Relaxed structures: ThTe2I2

In a sheet of ThTe2I2, every Th atom was replaced by Y, Zr or Hf. Each began in the structure of ThTe2I2, and the atoms and the in-plane lattice relaxed within its symmetry.

A sheet of ThTe2I2, relaxed in r2SCAN:
10
Lattice="8.2112 -0.1153 0 -3.6562 6.9483 0 0 0 18.0504" pbc="T T F"
Te -3.598 6.837 6.554
I 4.381 0.644 7.142
I 1.543 3.587 7.142
Te -2.582 4.907 8.197
Th 1.829 0.962 9.025
Th 2.726 5.871 9.025
Te -1.074 2.042 9.853
I 3.012 3.246 10.909
I 0.174 6.189 10.909
Te -0.058 0.111 11.496

A sheet of ThTe2I2, relaxed in PBEsol:
10
Lattice="8.0213 -0.0969 0 -3.5587 6.7629 0 0 0 18.0504" pbc="T T F"
Te -3.483 6.618 6.582
I 4.296 0.64 7.136
I 1.502 3.487 7.136
Te -2.479 4.712 8.277
Th 1.799 0.947 9.025
Th 2.664 5.719 9.025
Te -1.079 2.051 9.774
I 2.96 3.179 10.914
I 0.166 6.026 10.914
Te -0.076 0.145 11.468

A sheet of ThTe2I2, relaxed in r2SCAN+D3(BJ):
10
Lattice="8.151 -0.0993 0 -3.6169 6.8735 0 0 0 18.0504" pbc="T T F"
Te -3.557 6.76 6.551
I 4.357 0.671 7.137
I 1.514 3.563 7.137
Te -2.541 4.829 8.194
Th 1.818 0.957 9.025
Th 2.716 5.818 9.025
Te -1.076 2.045 9.856
I 3.02 3.211 10.914
I 0.177 6.103 10.914
Te -0.06 0.114 11.499

A sheet of YTe2I2, relaxed in r2SCAN:
10
Lattice="8.4266 -0.0597 0 -3.7038 7.0387 0 0 0 18.0302" pbc="T T F"
Te -3.682 6.997 6.882
I 4.368 0.375 7.064
I 1.94 3.592 7.064
Te -2.738 5.204 8.573
Y 2.178 1.146 9.015
Y 2.545 5.833 9.015
Te -0.965 1.835 9.457
I 2.782 3.388 10.966
I 0.355 6.604 10.966
Te -0.022 0.042 11.149

A sheet of YTe2I2, relaxed in PBEsol:
10
Lattice="8.2288 -0.0901 0 -3.6431 6.9233 0 0 0 18.0302" pbc="T T F"
Te -3.585 6.813 6.911
I 4.236 0.235 7.047
I 1.993 3.475 7.047
Te -2.677 5.088 8.687
Y 2.142 1.127 9.015
Y 2.443 5.706 9.015
Te -0.966 1.836 9.343
I 2.593 3.358 10.984
I 0.35 6.598 10.984
Te -0.058 0.11 11.12

A sheet of ZrTe2I2, relaxed in r2SCAN:
10
Lattice="7.7162 -0.1725 0 -3.4887 6.6299 0 0 0 17.8132" pbc="T T F"
Te -0.012 0.023 6.538
I 4.059 0.608 7.182
I 1.428 3.456 7.182
Te -2.483 4.718 8.104
Zr 1.652 0.869 8.907
Zr 2.576 5.588 8.907
Te -1.006 1.911 9.709
I 2.799 3.001 10.631
I 0.169 5.85 10.631
Te -3.476 6.607 11.275

A sheet of ZrTe2I2, relaxed in PBEsol:
10
Lattice="7.5561 -0.1408 0 -3.3931 6.4483 0 0 0 17.8132" pbc="T T F"
Te -0.014 0.028 6.553
I 3.992 0.613 7.207
I 1.397 3.364 7.207
Te -2.385 4.532 8.123
Zr 1.613 0.849 8.907
Zr 2.55 5.459 8.907
Te -1.008 1.916 9.691
I 2.766 2.943 10.606
I 0.171 5.695 10.606
Te -3.379 6.421 11.26

A sheet of HfTe2I2, relaxed in r2SCAN:
10
Lattice="7.6675 -0.1698 0 -3.4654 6.5855 0 0 0 17.8023" pbc="T T F"
Te -0.021 0.039 6.532
I 4.015 0.602 7.194
I 1.433 3.447 7.194
Te -2.464 4.683 8.101
Hf 1.634 0.86 8.901
Hf 2.568 5.556 8.901
Te -1.001 1.902 9.701
I 2.769 2.968 10.608
I 0.187 5.814 10.608
Te -3.445 6.546 11.27

A sheet of HfTe2I2, relaxed in PBEsol:
10
Lattice="7.5219 -0.1399 0 -3.3775 6.4186 0 0 0 17.8023" pbc="T T F"
Te -0.021 0.04 6.547
I 3.957 0.602 7.216
I 1.407 3.358 7.216
Te -2.372 4.508 8.119
Hf 1.6 0.842 8.901
Hf 2.544 5.437 8.901
Te -1.005 1.91 9.683
I 2.737 2.921 10.587
I 0.187 5.677 10.587
Te -3.357 6.379 11.255

A sheet of HfTe2I2, relaxed in r2SCAN+D3(BJ):
10
Lattice="7.6243 -0.1571 0 -3.4362 6.5301 0 0 0 17.8023" pbc="T T F"
Te -0.021 0.04 6.531
I 3.997 0.613 7.195
I 1.42 3.426 7.195
Te -2.435 4.627 8.096
Hf 1.625 0.855 8.901
Hf 2.564 5.518 8.901
Te -1.002 1.904 9.707
I 2.768 2.947 10.608
I 0.191 5.76 10.608
Te -3.415 6.491 11.272

A sheet of ZrTe2I2, held on the lattice of ThTe2I2, relaxed in r2SCAN:
10
Lattice="8.2106 -0.1147 0 -3.6555 6.9468 0 0 0 18.0504" pbc="T T F"
Te -0.014 0.027 6.708
I 4.272 0.609 7.337
I 1.634 3.656 7.337
Te -2.657 5.05 8.29
Zr 1.762 0.927 9.025
Zr 2.793 5.905 9.025
Te -0.998 1.897 9.76
I 2.921 3.176 10.714
I 0.283 6.223 10.714
Te -3.641 6.92 11.342

A sheet of ZrTe2I2, held on the lattice of ThTe2I2, relaxed in PBEsol:
10
Lattice="8.0209 -0.0976 0 -3.5591 6.7637 0 0 0 18.0504" pbc="T T F"
Te -0.005 0.009 6.729
I 4.205 0.582 7.359
I 1.601 3.53 7.359
Te -2.556 4.857 8.336
Zr 1.726 0.908 9.025
Zr 2.735 5.758 9.025
Te -1.003 1.907 9.715
I 2.861 3.136 10.691
I 0.257 6.084 10.691
Te -3.554 6.754 11.321
